Crystal record: BaLaAuO4 (I4mm)

This crystal was derived from BaLaCuO4 (I4mm) by replacing Cu by Au.

How was it computed?
Structure relaxed by r2SCAN in our DFT code. Also run on that structure: RPA@r2SCAN (VASP). Relaxed separately: PBEsol (our DFT code).

Computing times, on virtual CPUs of a shared AMD EPYC server
Method | k-points | One run
r2SCAN (our DFT code) | 10×10×10 | 1.9 min on 1 CPU
PBEsol (our DFT code) | 10×10×10 | 80 s on 1 CPU
r2SCAN+D4 (our DFT code) | 10×10×10 | 56 s on 1 CPU
OFR2 (VASP) | 10×10×10 | not given
HSE12s (VASP) | 8×8×8 | not given
HSE06 (our DFT code) | 8×8×8 | 79 s on 6 CPUs
RPA@r2SCAN (VASP) | n/a | not given
One run is the wall time to compute the 7-atom cell from scratch, at fixed geometry with those k-points, plus any analysis of its bands, orbitals and charges, which differs between methods. The RPA's time for a cell covers about twenty starts of its program, on the primitive cell and several k-meshes, which count as one run.

A machine-learned potential finds that this structure, once disturbed, distorts and gains at least 121 meV per atom. The RPA's numerical error is about 5 meV per atom in a crystal with a clear gap and 15 in one without, or at times three times that, so it doesn't resolve smaller differences. The density of states is a broadened average over interpolated bands, and can be 20% or more from the value at the Fermi level itself.

Where are the atoms?
data_BaLaAuO4
_symmetry_space_group_name_H-M 'I4mm'
_symmetry_Int_Tables_number 107
_cell_length_a 3.86
_cell_length_b 3.86
_cell_length_c 15.146
_cell_angle_alpha 90
_cell_angle_beta 90
_cell_angle_gamma 90
loop_
_atom_site_label
_atom_site_fract_x
_atom_site_fract_y
_atom_site_fract_z
O1 0 0 0.5604
O2 0 0 0.183
O3 0 0.5 0.3336
Au1 0 0 0.3621
Ba1 0 0 0.0184
La1 0 0 0.7097

What does the calculation predict?
Property | r2SCAN | PBEsol | RPA@r2SCAN
Formation energy (eV/atom) | −2.100 | −1.964 | −2.017
Volume per atom (Å³) | 16.12 | 15.73 | n/a
Density of states at E_F (states/eV per atom) | 0.38 | 0.38 | n/a
Highest phonon at Γ (cm⁻¹) | 717 | 722 | n/a

It has no band gap in r2SCAN, and the states at the Fermi level are mainly O p. PBEsol in the program GPAW has no result, as it relaxes the crystal to another structure. Local-orbital WC in the program SIESTA has no result, as it relaxes the crystal to another structure.

What is known of its stability?
At 0 K, r2SCAN finds it unstable, with imaginary vibration at the zone centre (down to 66i cm⁻¹).